Relaxed structures: KLiZnO2

In KLiZnO2, every Li atom was replaced by Na, Cu or Ag. Each began in the structure of KLiZnO2, and the atoms and the lattice relaxed within its symmetry.

KLiZnO2 (C2/m), relaxed in PBEsol (VASP):
{"group": "C2/m", "cell": {"a": 10.78, "b": 3.333, "c": 8.181, "beta": 120.18}, "sites": [["K", "4i", 0.1636, 0, 0.1304], ["Li", "4i", 0.1578, 0.5, 0.444], ["O", "4i", 0.0381, 0.5, 0.8072], ["O", "4i", 0.1627, 0, 0.563], ["Zn", "4i", 0.0445, 0, 0.6832]]}

KNaZnO2 (C2/m), relaxed in PBEsol (VASP):
{"group": "C2/m", "cell": {"a": 12.421, "b": 3.468, "c": 8.733, "beta": 126.56}, "sites": [["K", "4i", 0.1855, 0, 0.1148], ["Na", "4i", 0.1464, 0.5, 0.4038], ["O", "4i", 0.0765, 0.5, 0.8185], ["O", "4i", 0.1519, 0, 0.5681], ["Zn", "4i", 0.0529, 0, 0.6799]]}

KCuZnO2 (C2/m), relaxed in PBEsol (VASP):
{"group": "C2/m", "cell": {"a": 12.536, "b": 3.211, "c": 7.774, "beta": 105.31}, "sites": [["Cu", "4i", 0.1773, 0.5, 0.476], ["K", "4i", 0.1561, 0, 0.1072], ["O", "4i", 0.0928, 0, 0.4334], ["O", "4i", 0.119, 0.5, 0.829], ["Zn", "4i", 0.0713, 0, 0.6916]]}

KAgZnO2 (C2/m), unstable to distortion according to a learned potential, relaxed in PBEsol (VASP):
{"group": "C2/m", "cell": {"a": 12.637, "b": 3.229, "c": 8.823, "beta": 117.57}, "sites": [["Ag", "4i", 0.1081, 0.5, 0.47], ["K", "4i", 0.1367, 0, 0.1432], ["O", "4i", 0.0283, 0.5, 0.8174], ["O", "4i", 0.1958, 0, 0.6698], ["Zn", "4i", 0.078, 0, 0.7418]]}
